Relaxed structures: MgZnO2

In MgZnO2, one Zn atom in 7 was replaced by Mn or Ni. All runs used one cell of 28 atoms, in which the atoms and the lattice relaxed.

Mn substituting for Zn in MgZnO2 (R3m), 1 in 7, spin-polarized, relaxed in PBE (VASP):
{"group": "R3", "cell": {"a": 8.665, "c": 15.951}, "sites": [["Mg", "3a", 0, 0, 0.4987], ["Mg", "9b", 0.0476, 0.2387, 0.166], ["Mg", "9b", 0.1422, 0.7145, 0.498], ["Mn", "3a", 0, 0, 0.0008], ["O", "3a", 0, 0, 0.1288], ["O", "3a", 0, 0, 0.6237], ["O", "9b", 0.047, 0.2384, 0.2909], ["O", "9b", 0.0477, 0.2381, 0.7933], ["O", "9b", 0.1395, 0.7151, 0.6228], ["O", "9b", 0.1435, 0.7149, 0.1263], ["Zn", "9b", 0.0471, 0.2372, 0.6677], ["Zn", "9b", 0.1432, 0.7136, 0.0009]]}

Ni substituting for Zn in MgZnO2 (R3m), 1 in 7, spin-polarized, relaxed in PBE (VASP):
{"group": "R3", "cell": {"a": 8.623, "c": 15.968}, "sites": [["Mg", "3a", 0, 0, 0.4985], ["Mg", "9b", 0.0482, 0.2385, 0.1661], ["Mg", "9b", 0.1441, 0.7141, 0.4982], ["Ni", "3a", 0, 0, 0.003], ["O", "3a", 0, 0, 0.129], ["O", "3a", 0, 0, 0.6236], ["O", "9b", 0.0481, 0.2391, 0.7925], ["O", "9b", 0.0494, 0.2392, 0.2908], ["O", "9b", 0.1422, 0.7138, 0.1264], ["O", "9b", 0.146, 0.7128, 0.6227], ["Zn", "9b", 0.0498, 0.2401, 0.6674], ["Zn", "9b", 0.1432, 0.7164, 0.0011]]}
